Relaxed structures: SrSnP

The outermost plane of Sn on both faces of a (100) film of SrSnP was replaced by Ga, Cd or Sb. The film has 12 atoms in its cell. They relaxed, at the in-plane lattice that an earlier step gave it.

A (100) film of SrSnP, about 9 Å thick (on the ordered crystal's own axes), with Ga for the outermost Sn, relaxed in PBEsol (VASP):
12
Lattice="4.3237 0 0 0 8.8913 0 0 0 19.4348" pbc="T T F"
P 0 2.796 6.573
Sr 0 5.745 6.613
Ga 0 0.609 7.001
P 2.162 5.938 8.526
Sn 2.162 8.437 8.502
Sr 2.162 2.924 8.691
Sr 0 5.967 10.744
Sn 0 0.454 10.933
P 0 2.954 10.909
Ga 2.162 8.283 12.433
Sr 2.162 3.146 12.822
P 2.162 6.096 12.861

A (100) film of SrSnP, about 9 Å thick (on the ordered crystal's own axes), with Cd for the outermost Sn, relaxed in PBEsol (VASP):
12
Lattice="4.3237 0 0 0 8.8913 0 0 0 19.4348" pbc="T T F"
P 0 3.06 6.447
Sr 0 5.899 6.667
Cd 0 0.704 6.983
Sn 2.162 8.406 8.547
Sr 2.162 2.992 8.595
P 2.162 5.945 8.641
P 0 2.946 10.794
Sr 0 5.899 10.84
Sn 0 0.485 10.887
Cd 2.162 8.187 12.451
Sr 2.162 2.992 12.768
P 2.162 5.831 12.987

A (100) film of SrSnP, about 9 Å thick (on the ordered crystal's own axes), with Sb for the outermost Sn, relaxed in PBEsol (VASP):
12
Lattice="4.3237 0 0 0 8.8913 0 0 0 19.4348" pbc="T T F"
Sb 0 0.491 6.533
P 0 2.914 6.468
Sr 0 5.83 6.58
P 2.162 5.982 8.535
Sr 2.162 2.897 8.607
Sn 2.162 8.491 8.555
Sr 0 5.994 10.828
Sn 0 0.4 10.88
P 0 2.909 10.9
Sr 2.162 3.061 12.855
Sb 2.162 8.4 12.902
P 2.162 5.978 12.967
